Relaxed structures: ScGa2AlN4

The Al and Sc atoms of ScGa2AlN4 were arranged in different patterns on the sites that they share. All patterns used one cell of 24 atoms with 6 of these sites, and the atoms and the lattice relaxed.

ScGa2AlN4 (Cm), relaxed in PBE (VASP):
{"group": "Cm", "cell": {"a": 12.91, "b": 4.366, "c": 8.489, "beta": 90.03}, "sites": [["Al", "2a", 0.3369, 0, 0.507], ["Al", "2a", 0.4967, 0.5, 0.5058], ["Al", "2a", 0.4984, 0, 0.2575], ["Ga", "2a", 0.1639, 0.5, 0.0036], ["Ga", "2a", 0.1661, 0, 0.7547], ["Ga", "2a", 0.3348, 0, 0.9986], ["Ga", "2a", 0.3363, 0.5, 0.7531], ["Ga", "2a", 0.4984, 0, 0.7537], ["Ga", "2a", 0.4999, 0.5, 0.0018], ["N", "2a", 0.0005, 0, 0.2631], ["N", "2a", 0.0015, 0, 0.7484], ["N", "2a", 0.16, 0.5, 0.2507], ["N", "2a", 0.1628, 0.5, 0.7666], ["N", "2a", 0.1675, 0, 0.9942], ["N", "2a", 0.1684, 0, 0.5109], ["N", "2a", 0.336, 0, 0.7484], ["N", "2a", 0.336, 0.5, 0.9932], ["N", "2a", 0.3393, 0.5, 0.5119], ["N", "2a", 0.3397, 0, 0.2619], ["N", "2a", 0.4933, 0, 0.5001], ["N", "2a", 0.4965, 0, 0.0126], ["Sc", "2a", 0.1651, 0.5, 0.5134], ["Sc", "2a", 0.1658, 0, 0.2522], ["Sc", "2a", 0.3361, 0.5, 0.2521]]}
